Crystal record: LiTiCo6C2 (P4/mmm)

This crystal was built from MgTiCo6C2 (P4/mmm; itself made from ScCo3C by substitution) by replacing Mg by Li.

Method
We optimised the atoms and lattice with plane-wave PBEsol in GPAW, keeping the symmetry. For comparison we relaxed it with the machine-learned potential MACE-MPA-0 and r2SCAN (our DFT code).

Computing times, on virtual CPUs of a shared Intel Xeon (Granite Rapids) server
Method | k-points | One run
PBEsol (GPAW) | 9×9×5 | 3.2 min on 8 CPUs
r2SCAN (our DFT code) | 9×9×5 | not given
MACE-MPA-0 | n/a | under 1 s on 1 CPU
One run is the wall time to compute the 10-atom cell from scratch, at fixed geometry with those k-points, plus any analysis of its bands, orbitals and charges, which differs between methods.

The density of states is a broadened average over interpolated bands, and can be 20% or more from the value at the Fermi level itself. The formation energy's elemental references include diamond-cubic C. The spins were started parallel, and another order may lie lower.

Properties
Property | Method and value
Formation energy (eV/atom) | PBEsol gives −0.154, MACE-MPA-0 gives −0.125
Spin moment per atom (μB) | PBEsol gives 0.11, r2SCAN gives 0.58
Volume per atom (Å³) | PBEsol gives 10.18, MACE-MPA-0 gives 10.45
Bulk modulus (GPa) | MACE-MPA-0 gives 191
Density of states at E_F (states/eV per atom) | PBEsol gives 0.64, r2SCAN gives 0.44
Shear modulus (GPa) | MACE-MPA-0 gives 76

It has no band gap in PBEsol, and the states at the Fermi level are mainly Co d.

Stability
At 0 K, MACE-MPA-0 finds no imaginary vibration in a supercell of 40 atoms.

Structure
The crystal is tetragonal (P4/mmm). Its primitive cell in extended XYZ format, in Å:
10
Lattice="3.6976 0 0 0 0 -3.6976 0 7.442 0" pbc="T T T"
C 1.849 1.905 -1.849
C 1.849 5.537 -1.849
Li 0 3.721 0
Ti 0 0 0
Co 1.849 0 -1.849
Co 0 1.765 -1.849
Co 1.849 1.765 0
Co 1.849 3.721 -1.849
Co 0 5.677 -1.849
Co 1.849 5.677 0